InSb2Te (P-1)

InSb2Te was modelled from InSb2Se (P-1) by replacing Se by Te.

Our DFT code relaxed the cell in PBEsol, with our DFT code's soft PAW datasets, plane waves to 420 eV, Gaussian smearing of 0.02 eV.

Computing times, on virtual CPUs of a shared AMD EPYC server
Method | k-points | One run
PBEsol (our DFT code) | 7×4×3 | 61 s on 1 CPU
MVS (VASP) | 7×4×3 | not given
HSE06 (VASP) | 4×2×2 | not given
One run is the wall time to compute the 8-atom cell from scratch, at fixed geometry with those k-points, plus any analysis of its bands, orbitals and charges, which differs between methods.

The cell's proportions changed by 45% as it relaxed. The relaxed crystal lies within 0.1 Å of the higher symmetry C2/m. In a test of crystals so near a higher symmetry, about one in twenty had stopped over 1 meV per atom short of its minimum.

The crystal is triclinic (P-1). Its primitive cell in extended XYZ format, in Å:
8
Lattice="4.2878 0.5504 -0.0432 1.3717 6.7018 1.0818 2.0135 2.1752 8.6657" pbc="T T T"
Te 2.667 5.065 1.383
Te 5.006 4.363 8.322
In 0.982 1.034 1.521
In 6.691 8.394 8.184
Sb 4.993 3.94 3.372
Sb 2.68 5.488 6.332
Sb 2.997 2.664 5.093
Sb 4.676 6.763 4.611

In has 3 Sb at 3.04 to 3.22 and 3 Te at 2.95 to 2.98 Å.

At 0 K, PBEsol finds no imaginary vibration at the zone centre.

Formation energy (eV/atom): PBEsol gives −0.092
Volume per atom (Å³): PBEsol gives 29.26
Bulk modulus (GPa): PBEsol gives 45
Shear modulus (GPa): PBEsol gives 16
Debye temperature from elasticity (K): PBEsol gives 164
Highest TO phonon at Γ (cm⁻¹): PBEsol gives 150

It has no band gap in PBEsol. Local-orbital vdW-DF in the program SIESTA has no result, as its relaxation didn't settle in 14 steps. r2SCAN in the program VASP has no result, as its relaxation didn't settle in 14 steps.